Relaxed structures: CoSe

Sheets with different numbers of (0001) layers were taken from layered CoSe, stacked as in the bulk. Each sheet stands free in vacuum, and its atoms and in-plane lattice relaxed.

CoSe (R-3m), relaxed in r2SCAN+rVV10 (our DFT code):
{"group": "R-3m", "cell": {"a": 3.678, "c": 18.515}, "sites": [["Co", "6c", 0, 0, 0.126], ["Se", "6c", 0, 0, 0.2496]]}

CoSe (R-3m), relaxed in rVV10 (our DFT code):
{"group": "R-3m", "cell": {"a": 3.748, "c": 18.696}, "sites": [["Co", "6c", 0, 0, 0.1259], ["Se", "6c", 0, 0, 0.2508]]}

CoSe (R-3m), relaxed in LDA (CP2K):
{"group": "R-3m", "cell": {"a": 3.63, "c": 18.245}, "sites": [["Co", "6c", 0, 0, 0.1268], ["Se", "6c", 0, 0, 0.2519]]}

A sheet of CoSe (R-3m), 1 layer, relaxed in r2SCAN+rVV10 (our DFT code):
4
Lattice="3.6886 0 0 -1.8443 3.1944 0 0 0 16.1469" pbc="T T F"
Se 0 2.13 6.55
Co 0 0 7.316
Co 0 2.13 8.831
Se 0 0 9.597

A sheet of CoSe (R-3m), 1 layer, relaxed in rVV10 (our DFT code):
4
Lattice="3.7619 0 0 -1.8809 3.2579 0 0 0 16.1469" pbc="T T F"
Se 0 2.172 6.515
Co 0 0 7.304
Co 0 2.172 8.843
Se 0 0 9.632

A sheet of CoSe (R-3m), 1 layer, relaxed in LDA (CP2K):
4
Lattice="3.6581 0 0 -1.829 3.168 0 0 0 16.1469" pbc="T T F"
Se 0 2.112 6.552
Co 0 0 7.328
Co 0 2.112 8.819
Se 0 0 9.595

A sheet of CoSe (R-3m), 2 layers, relaxed in r2SCAN+rVV10 (our DFT code):
8
Lattice="3.6841 0 0 -1.842 3.1905 0 0 0 22.3748" pbc="T T F"
Se 0 2.127 6.57
Co 0 0 7.337
Co 0 2.127 8.848
Se 0 0 9.626
Se 1.842 1.064 12.749
Co 0 2.127 13.526
Co 1.842 1.064 15.038
Se 0 2.127 15.805

A sheet of CoSe (R-3m), 2 layers, relaxed in rVV10 (our DFT code):
8
Lattice="3.7567 0 0 -1.8784 3.2534 0 0 0 22.3748" pbc="T T F"
Se 0 2.169 6.508
Co 0 0 7.299
Co 0 2.169 8.831
Se 0 0 9.636
Se 1.878 1.084 12.739
Co 0 2.169 13.544
Co 1.878 1.084 15.076
Se 0 2.169 15.867

A sheet of CoSe (R-3m), 2 layers, relaxed in LDA (CP2K):
8
Lattice="3.6468 0 0 -1.8234 3.1582 0 0 0 22.3748" pbc="T T F"
Se 0 2.105 6.618
Co 0 0 7.406
Co 0 2.105 8.882
Se 0 0 9.689
Se 1.823 1.053 12.686
Co 0 2.105 13.493
Co 1.823 1.053 14.969
Se 0 2.105 15.757

A sheet of CoSe (R-3m), 4 layers, relaxed in r2SCAN+rVV10 (our DFT code):
16
Lattice="3.6818 0 0 -1.8409 3.1886 0 0 0 34.8307" pbc="T T F"
Se 0 2.126 6.631
Co 0 0 7.399
Co 0 2.126 8.91
Se 0 0 9.69
Se 1.841 1.063 12.8
Co 0 2.126 13.578
Co 1.841 1.063 15.085
Se 0 2.126 15.864
Se 0 0 18.967
Co 1.841 1.063 19.745
Co 0 0 21.252
Se 1.841 1.063 22.031
Se 0 2.126 25.141
Co 0 0 25.921
Co 0 2.126 27.431
Se 0 0 28.199

A sheet of CoSe (R-3m), 4 layers, relaxed in rVV10 (our DFT code):
16
Lattice="3.7535 0 0 -1.8768 3.2506 0 0 0 34.8307" pbc="T T F"
Se 0 2.167 6.511
Co 0 0 7.304
Co 0 2.167 8.836
Se 0 0 9.644
Se 1.877 1.084 12.734
Co 0 2.167 13.541
Co 1.877 1.084 15.067
Se 0 2.167 15.874
Se 0 0 18.956
Co 1.877 1.084 19.764
Co 0 0 21.29
Se 1.877 1.084 22.097
Se 0 2.167 25.187
Co 0 0 25.995
Co 0 2.167 27.527
Se 0 0 28.32

A sheet of CoSe (R-3m), 4 layers, relaxed in LDA (CP2K):
16
Lattice="3.6385 0 0 -1.8193 3.151 0 0 0 34.8307" pbc="T T F"
Se 0 2.101 6.763
Co 0 0 7.558
Co 0 2.101 9.029
Se 0 0 9.844
Se 1.819 1.05 12.833
Co 0 2.101 13.653
Co 1.819 1.05 15.112
Se 0 2.101 15.931
Se 0 0 18.899
Co 1.819 1.05 19.719
Co 0 0 21.178
Se 1.819 1.05 21.998
Se 0 2.101 24.987
Co 0 0 25.802
Co 0 2.101 27.272
Se 0 0 28.068
